Relaxed structures: Mg3CdZn4S8

In Mg3CdZn4S8, one Mg atom in 6 (site 2 of 3) was replaced by Li, Cu or Sb. All runs used one cell of 32 atoms, in which the atoms and the lattice relaxed.

Mg3CdZn4S8 (Cm), relaxed in r2SCAN+D3(BJ):
{"group": "Cm", "cell": {"a": 26.387, "b": 3.897, "c": 6.786, "beta": 104.84}, "sites": [["Cd", "2a", 0.4997, 0.5, 0.6635], ["Mg", "2a", 0.1257, 0, 0.4508], ["Mg", "2a", 0.1259, 0.5, 0.9665], ["Mg", "2a", 0.2505, 0, 0.9179], ["S", "2a", 0.0887, 0.5, 0.2558], ["S", "2a", 0.0981, 0, 0.7617], ["S", "2a", 0.2209, 0.5, 0.0675], ["S", "2a", 0.222, 0, 0.5452], ["S", "2a", 0.3453, 0.5, 0.5111], ["S", "2a", 0.3458, 0, 0.0142], ["S", "2a", 0.4638, 0, 0.8134], ["S", "2a", 0.466, 0.5, 0.2834], ["Zn", "2a", 0.2536, 0.5, 0.4205], ["Zn", "2a", 0.3729, 0, 0.709], ["Zn", "2a", 0.3744, 0.5, 0.2064], ["Zn", "2a", 0.4967, 0, 0.1631]]}

Mg3CdZn4S8 (started in Cm), relaxed in HSE06:
32
Lattice="0.0003 -7.8746 -0.0001 -1.7464 3.9374 6.6193 -13.2898 -1.9681 0.0246" pbc="T T T"
S -4.127 -5.906 0.099
S -4.128 -1.968 0.099
S -7.534 -7.874 0.447
S -7.534 -3.937 0.447
Zn -0.362 -5.906 1.081
Zn -0.362 -1.969 1.081
Zn -3.698 -3.937 1.372
Zn -3.698 0 1.372
S -11.359 -7.874 1.719
S -11.359 -3.936 1.719
S -1.39 -3.938 1.888
S -1.39 0 1.888
Zn -7.299 -3.937 2.789
Zn -7.299 0 2.789
Mg -10.743 -5.905 3.009
Mg -10.743 -1.968 3.009
S -5.009 -3.937 3.39
S -5.009 0 3.39
S -8.351 -5.906 3.626
S -8.351 -1.968 3.626
Cd -1.171 -3.938 4.396
Cd -1.172 0 4.396
Zn -4.616 -1.968 4.699
Zn -4.616 1.969 4.699
S -12.019 -5.905 5.066
S -12.019 -1.968 5.066
S -2.368 -1.969 5.382
S -2.368 1.968 5.382
Mg -8.237 -1.968 6.087
Mg -8.237 1.969 6.088
Mg -11.632 -3.936 6.41
Mg -11.632 0.001 6.41

Li substituting for Mg (site 2 of 3) in Mg3CdZn4S8 (Cm), 1 in 6, relaxed in r2SCAN:
32
Lattice="0.0006 -7.7524 -0.0029 -1.7351 3.8787 6.5883 -13.2947 -1.9371 -0.0005" pbc="T T T"
S -4.129 -5.813 0.081
S -4.133 -1.937 0.078
S -7.546 -7.75 0.45
S -7.545 -3.878 0.452
Zn -0.309 -5.811 1.077
Zn -0.307 -1.94 1.08
Zn -3.7 -3.876 1.355
Zn -3.693 0.002 1.356
S -11.401 -7.773 1.695
S -11.4 -3.851 1.697
S -1.411 -3.875 1.866
S -1.409 0 1.864
Zn -7.312 -3.846 2.773
Zn -7.314 -0.028 2.773
Mg -10.756 -5.813 2.964
Li -10.693 -1.938 2.985
S -5.002 -3.877 3.354
S -5.004 0.005 3.351
S -8.347 -5.814 3.585
S -8.333 -1.937 3.6
Cd -14.431 -5.81 4.373
Cd -14.351 -1.937 4.375
Zn -4.619 -1.933 4.663
Zn -4.61 1.937 4.666
S -12.026 -5.811 5.024
S -11.971 -1.934 4.985
S -2.387 -1.921 5.351
S -2.382 1.924 5.354
Mg -8.245 -1.935 6.018
Mg -8.249 1.941 6.037
Mg -11.646 -3.851 6.391
Mg -11.646 -0.019 6.393

Li substituting for Mg (site 2 of 3) in Mg3CdZn4S8 (Cm), 1 in 6, relaxed in PBEsol:
32
Lattice="0.0014 -7.7037 -0.005 -1.7257 3.8563 6.5522 -13.2269 -1.9237 -0.0027" pbc="T T T"
S -4.095 -5.776 0.08
S -4.1 -1.924 0.078
S -7.512 -7.699 0.454
S -7.511 -3.855 0.458
Zn -0.317 -5.774 1.071
Zn -0.316 -1.927 1.075
Zn -3.68 -3.851 1.349
Zn -3.675 0.002 1.352
S -11.357 -7.738 1.689
S -11.356 -3.808 1.693
S -1.405 -3.851 1.859
S -1.405 0 1.859
Zn -7.264 -3.821 2.761
Zn -7.267 -0.025 2.762
Mg -10.698 -5.774 2.934
Li -10.622 -1.924 2.958
S -4.971 -3.851 3.335
S -4.975 0.006 3.333
S -8.294 -5.775 3.555
S -8.29 -1.924 3.567
Cd -14.359 -5.771 4.345
Cd -14.278 -1.921 4.348
Zn -4.589 -1.92 4.635
Zn -4.582 1.926 4.639
S -11.909 -1.918 4.929
S -11.973 -5.772 4.984
S -2.369 -1.907 5.319
S -2.365 1.912 5.323
Mg -8.197 -1.919 5.979
Mg -8.205 1.932 6.001
Mg -11.596 -3.821 6.355
Mg -11.597 -0.021 6.36

Li substituting for Mg (site 2 of 3) in Mg3CdZn4S8 (Cm), 1 in 6, relaxed in r2SCAN+D3(BJ):
32
Lattice="0.0002 -7.6992 -0.0003 -1.7265 3.8498 6.5575 -13.2251 -1.9245 0.0017" pbc="T T T"
S -4.112 -5.774 0.079
S -4.114 -1.925 0.075
S -7.507 -7.697 0.454
S -7.506 -3.852 0.456
Zn -0.308 -5.773 1.075
Zn -0.307 -1.926 1.077
Zn -3.685 -3.851 1.35
Zn -3.68 0.002 1.35
S -11.341 -7.728 1.695
S -11.34 -3.819 1.696
S -1.407 -3.849 1.859
S -1.406 0 1.856
Zn -7.273 -3.821 2.765
Zn -7.276 -0.029 2.763
Mg -10.697 -5.774 2.954
Li -10.633 -1.924 2.973
S -4.975 -3.852 3.34
S -4.979 0.003 3.334
S -8.304 -5.774 3.574
S -8.299 -1.925 3.583
Cd -14.352 -5.773 4.356
Cd -14.264 -1.926 4.355
Zn -4.597 -1.921 4.643
Zn -4.588 1.921 4.644
S -11.959 -5.774 5.004
S -11.894 -1.924 4.958
S -2.375 -1.906 5.329
S -2.371 1.907 5.33
Mg -8.208 -1.925 5.988
Mg -8.209 1.925 6.008
Mg -11.585 -3.826 6.37
Mg -11.584 -0.022 6.371

Li substituting for Mg (site 2 of 3) in Mg3CdZn4S8 (Cm), 1 in 6, relaxed in HSE06:
32
Lattice="-0.0001 -7.8155 0.0044 -1.7352 3.9039 6.5857 -13.3346 -1.9542 -0.0081" pbc="T T T"
S -4.149 -5.863 0.087
S -4.153 -1.956 0.08
S -7.568 -7.813 0.433
S -7.567 -3.91 0.432
Zn -0.292 -5.857 1.091
Zn -0.29 -1.96 1.091
Zn -3.715 -3.91 1.356
Zn -3.708 0 1.353
S -11.413 -7.84 1.703
S -11.411 -3.885 1.703
S -1.409 -3.908 1.873
S -1.405 -0.001 1.866
Zn -7.349 -3.88 2.771
Zn -7.35 -0.031 2.767
Mg -10.784 -5.863 2.957
Li -10.72 -1.953 2.981
S -5.021 -3.914 3.359
S -5.023 0 3.353
S -8.378 -5.863 3.587
S -8.366 -1.955 3.599
Cd -14.473 -5.864 4.376
Cd -14.4 -1.959 4.372
Zn -4.634 -1.954 4.66
Zn -4.625 1.948 4.659
S -12.064 -5.866 5.022
S -12.021 -1.958 4.994
S -2.379 -1.942 5.346
S -2.374 1.937 5.346
Mg -8.266 -1.958 6.016
Mg -8.272 1.95 6.03
Mg -11.67 -3.895 6.381
Mg -11.668 -0.019 6.379

Cu substituting for Mg (site 2 of 3) in Mg3CdZn4S8 (Cm), 1 in 6, spin-polarized, relaxed in r2SCAN:
32
Lattice="0.0004 -7.7752 0 -1.722 3.8877 6.5595 -13.2382 -1.9431 -0.0111" pbc="T T T"
S -4.119 -5.829 0.085
S -4.109 -1.945 0.09
S -7.51 -7.774 0.439
S -7.51 -3.889 0.442
Zn -0.331 -5.846 1.082
Zn -0.336 -1.929 1.078
Zn -3.675 -3.889 1.354
Zn -3.695 0.002 1.353
S -11.316 -7.856 1.719
S -11.32 -3.805 1.717
S -1.377 -3.888 1.851
S -1.404 0.001 1.855
Zn -7.273 -3.868 2.762
Zn -7.284 -0.02 2.76
Cu -10.649 -1.944 2.936
Mg -10.69 -5.829 2.957
S -5 -0.005 3.349
S -4.986 -3.883 3.353
S -8.309 -5.83 3.573
S -8.396 -1.946 3.55
Cd -1.168 -3.889 4.348
Cd -14.324 -1.942 4.33
Zn -4.585 1.939 4.648
Zn -4.575 -1.939 4.655
S -11.883 -1.942 4.9
S -11.98 -5.831 4.983
S -2.346 -1.925 5.34
S -2.354 1.925 5.336
Mg -8.199 -1.943 5.994
Mg -8.186 1.943 6.018
Mg -11.566 -3.892 6.33
Mg -11.565 0.007 6.331

Cu substituting for Mg (site 2 of 3) in Mg3CdZn4S8 (Cm), 1 in 6, spin-polarized, relaxed in PBEsol:
32
Lattice="0.0004 -7.7234 0.0001 -1.7162 3.8617 6.5222 -13.1661 -1.9302 -0.0037" pbc="T T T"
S -4.087 -5.791 0.085
S -4.075 -1.932 0.093
S -7.471 -7.718 0.447
S -7.471 -3.866 0.45
Zn -0.328 -5.809 1.084
Zn -0.335 -1.914 1.08
Zn -3.656 -3.864 1.35
Zn -3.678 0.003 1.35
S -11.266 -7.821 1.726
S -11.272 -3.763 1.723
S -1.371 -3.863 1.846
S -1.402 0.002 1.855
Zn -7.241 -0.024 2.75
Zn -7.229 -3.837 2.752
Mg -10.63 -5.79 2.937
Cu -10.591 -1.932 2.922
S -4.956 -3.856 3.336
S -4.971 -0.006 3.333
S -8.253 -5.79 3.547
S -8.364 -1.933 3.508
Cd -1.167 -3.863 4.324
Cd -14.241 -1.928 4.321
Zn -4.546 -1.926 4.631
Zn -4.56 1.926 4.622
S -11.819 -1.929 4.855
S -11.93 -5.792 4.953
S -2.331 -1.911 5.314
S -2.341 1.911 5.309
Mg -8.157 -1.93 5.945
Mg -8.145 1.93 5.984
Mg -11.518 -3.862 6.304
Mg -11.517 0.002 6.306

Cu substituting for Mg (site 2 of 3) in Mg3CdZn4S8 (Cm), 1 in 6, spin-polarized, relaxed in r2SCAN+D3(BJ):
32
Lattice="0.0006 -7.7289 0 -1.7136 3.8646 6.5265 -13.171 -1.9313 -0.0105" pbc="T T T"
S -4.1 -5.795 0.082
S -4.091 -1.934 0.088
S -7.473 -7.727 0.44
S -7.472 -3.866 0.442
Zn -0.328 -5.811 1.078
Zn -0.334 -1.918 1.074
Zn -3.659 -3.866 1.347
Zn -3.68 0.002 1.346
S -11.26 -7.809 1.712
S -11.264 -3.782 1.709
S -1.373 -3.865 1.841
S -1.4 0.001 1.846
Zn -7.246 -0.021 2.748
Zn -7.234 -3.844 2.75
Mg -10.633 -5.794 2.939
Cu -10.592 -1.933 2.919
S -4.959 -3.859 3.335
S -4.974 -0.005 3.332
S -8.354 -1.934 3.531
S -8.266 -5.795 3.555
Cd -1.158 -3.865 4.325
Cd -14.244 -1.929 4.31
Zn -4.552 -1.927 4.632
Zn -4.563 1.928 4.625
S -11.816 -1.93 4.875
S -11.916 -5.796 4.957
S -2.335 -1.912 5.314
S -2.343 1.913 5.31
Mg -8.16 -1.931 5.96
Mg -8.149 1.932 5.986
Mg -11.509 -3.867 6.301
Mg -11.508 0.005 6.303

Cu substituting for Mg (site 2 of 3) in Mg3CdZn4S8 (Cm), 1 in 6, spin-polarized, relaxed in HSE06:
32
Lattice="0.0499 -7.8485 -0.0289 -1.7246 3.9597 6.627 -13.1636 -1.8771 -0.0469" pbc="T T T"
S -4.064 -5.865 0.064
S -4.084 -1.94 0.075
S -7.447 -7.844 0.43
S -7.439 -3.898 0.437
Zn -0.308 -5.87 1.039
Zn -0.287 -1.927 1.051
Zn -3.638 -3.897 1.341
Zn -3.683 0.018 1.36
S -11.175 -3.766 1.65
S -11.217 -7.817 1.675
S -1.329 -3.898 1.844
S -1.376 0.01 1.85
Zn -7.23 -3.91 2.772
Zn -7.294 -0.003 2.795
Mg -10.617 -5.787 2.899
Cu -10.584 -1.852 2.952
S -4.935 -3.881 3.368
S -4.993 0.023 3.377
S -8.254 -5.878 3.596
S -8.371 -1.994 3.632
Cd -1.128 -3.878 4.348
Cd -14.217 -1.816 4.285
Zn -4.524 -1.918 4.681
Zn -4.566 1.991 4.682
S -11.751 -1.792 4.923
S -11.862 -5.736 4.962
S -2.273 -1.891 5.345
S -2.313 1.976 5.358
Mg -8.157 -1.912 6.087
Mg -8.161 2.027 6.074
Mg -11.491 -3.799 6.331
Mg -11.477 0.167 6.333

Sb substituting for Mg (site 2 of 3) in Mg3CdZn4S8 (Cm), 1 in 6, spin-polarized, relaxed in r2SCAN:
32
Lattice="0.0131 -7.8292 0.0093 -1.718 3.9096 6.6059 -13.4669 -1.935 -0.0892" pbc="T T T"
S -4.136 -5.874 0.14
S -4.195 -1.951 0.092
S -7.654 -7.829 0.478
S -7.657 -3.91 0.473
Zn -0.529 -5.847 1.026
Zn -0.502 -1.955 1.047
Zn -3.75 -3.902 1.381
Zn -3.715 -0.005 1.384
S -11.681 -7.621 1.452
S -11.65 -4.035 1.494
S -1.469 -3.896 1.906
S -1.423 0.007 1.909
Sb -10.474 -1.902 2.326
Zn -7.301 -3.946 2.8
Zn -7.302 0.011 2.794
Mg -10.863 -5.854 2.952
S -5.028 -3.944 3.388
S -5.028 0.018 3.375
S -8.454 -5.883 3.607
S -8.1 -1.97 3.778
Cd -1.16 -3.906 4.418
Cd -14.531 -1.944 4.353
Zn -4.683 -1.958 4.673
Zn -4.625 1.949 4.694
S -12.1 -1.944 4.887
S -12.176 -5.861 4.963
S -2.427 -1.942 5.334
S -2.39 1.942 5.355
Mg -8.299 1.958 6.081
Mg -8.237 -1.961 6.197
Mg -11.711 -3.867 6.264
Mg -11.715 -0.021 6.265

Sb substituting for Mg (site 2 of 3) in Mg3CdZn4S8 (Cm), 1 in 6, spin-polarized, relaxed in PBEsol:
32
Lattice="0.009 -7.778 0.0057 -1.695 3.8861 6.5654 -13.3762 -1.9292 -0.1085" pbc="T T T"
S -4.097 -5.838 0.133
S -4.155 -1.938 0.093
S -7.621 -7.779 0.488
S -7.618 -3.883 0.486
Zn -0.53 -5.814 1.017
Zn -0.504 -1.946 1.036
S -11.61 -7.574 1.416
S -11.585 -4.033 1.449
Zn -3.728 -3.878 1.371
Zn -3.685 -0.006 1.377
S -1.463 -3.875 1.893
S -1.41 0.003 1.904
Sb -10.391 -1.905 2.255
Zn -7.255 -3.912 2.791
Zn -7.256 0.011 2.785
Mg -10.776 -5.824 2.913
S -4.994 -3.913 3.367
S -4.993 0.016 3.352
S -8.383 -5.841 3.584
S -8.078 -1.952 3.749
Cd -14.404 -1.937 4.308
Cd -1.152 -3.881 4.382
Zn -4.636 -1.941 4.638
Zn -4.584 1.936 4.66
S -11.971 -1.933 4.764
S -12.104 -5.826 4.906
S -2.392 -1.923 5.293
S -2.359 1.924 5.313
Mg -8.233 1.947 6.051
Mg -11.628 -3.835 6.193
Mg -8.173 -1.947 6.169
Mg -11.629 -0.033 6.197

Sb substituting for Mg (site 2 of 3) in Mg3CdZn4S8 (Cm), 1 in 6, spin-polarized, relaxed in r2SCAN+D3(BJ):
32
Lattice="0.0179 -7.7823 0.0122 -1.706 3.8848 6.5678 -13.3935 -1.9149 -0.0987" pbc="T T T"
S -4.112 -5.839 0.141
S -4.176 -1.938 0.09
S -7.613 -7.781 0.48
S -7.618 -3.884 0.474
Zn -0.527 -5.808 1.019
Zn -0.495 -1.938 1.044
S -11.619 -7.554 1.423
Zn -3.73 -3.875 1.374
Zn -3.696 -0.005 1.376
S -11.583 -3.998 1.482
S -1.461 -3.868 1.897
S -1.416 0.011 1.9
Sb -10.4 -1.87 2.284
Zn -7.259 -3.926 2.789
Zn -7.264 0.008 2.782
Mg -10.795 -5.812 2.926
S -4.997 -3.922 3.371
S -5.001 0.017 3.355
S -8.406 -5.851 3.589
S -8.061 -1.964 3.763
Cd -14.432 -1.925 4.32
Cd -1.144 -3.883 4.394
Zn -4.657 -1.946 4.645
Zn -4.597 1.936 4.667
S -12.006 -1.926 4.826
S -12.101 -5.823 4.927
S -2.411 -1.928 5.299
S -2.372 1.926 5.324
Mg -8.255 1.946 6.044
Mg -11.637 -3.834 6.214
Mg -8.189 -1.949 6.169
Mg -11.645 -0.019 6.22

Sb substituting for Mg (site 2 of 3) in Mg3CdZn4S8 (Cm), 1 in 6, spin-polarized, relaxed in HSE06 (doubtful: the run may have ended in a false, metastable or unconverged electronic or spin state):
32
Lattice="0.0069 -7.8646 0.0037 -1.712 3.9307 6.6291 -13.4789 -1.9544 -0.0996" pbc="T T T"
S -4.15 -5.902 0.134
S -4.206 -1.96 0.09
S -7.665 -7.866 0.466
S -7.663 -3.929 0.464
Zn -0.524 -5.878 1.024
Zn -0.501 -1.973 1.041
Zn -3.762 -3.921 1.382
Zn -3.72 -0.006 1.388
S -11.667 -7.674 1.456
S -11.645 -4.076 1.478
S -1.468 -3.921 1.914
S -1.414 0.001 1.919
Sb -10.507 -1.936 2.308
Zn -7.328 -3.951 2.808
Zn -7.326 0.008 2.803
Mg -10.873 -5.89 2.954
S -5.042 -3.954 3.399
S -5.038 0.017 3.386
S -8.472 -5.905 3.62
S -8.152 -1.971 3.788
Cd -1.159 -3.925 4.427
Cd -14.525 -1.962 4.356
Zn -4.68 -1.963 4.687
Zn -4.627 1.959 4.705
S -12.084 -1.957 4.889
S -12.184 -5.89 4.972
S -2.404 -1.948 5.342
S -2.373 1.948 5.36
Mg -8.308 1.968 6.101
Mg -8.247 -1.969 6.21
Mg -11.709 -3.888 6.271
Mg -11.709 -0.026 6.27
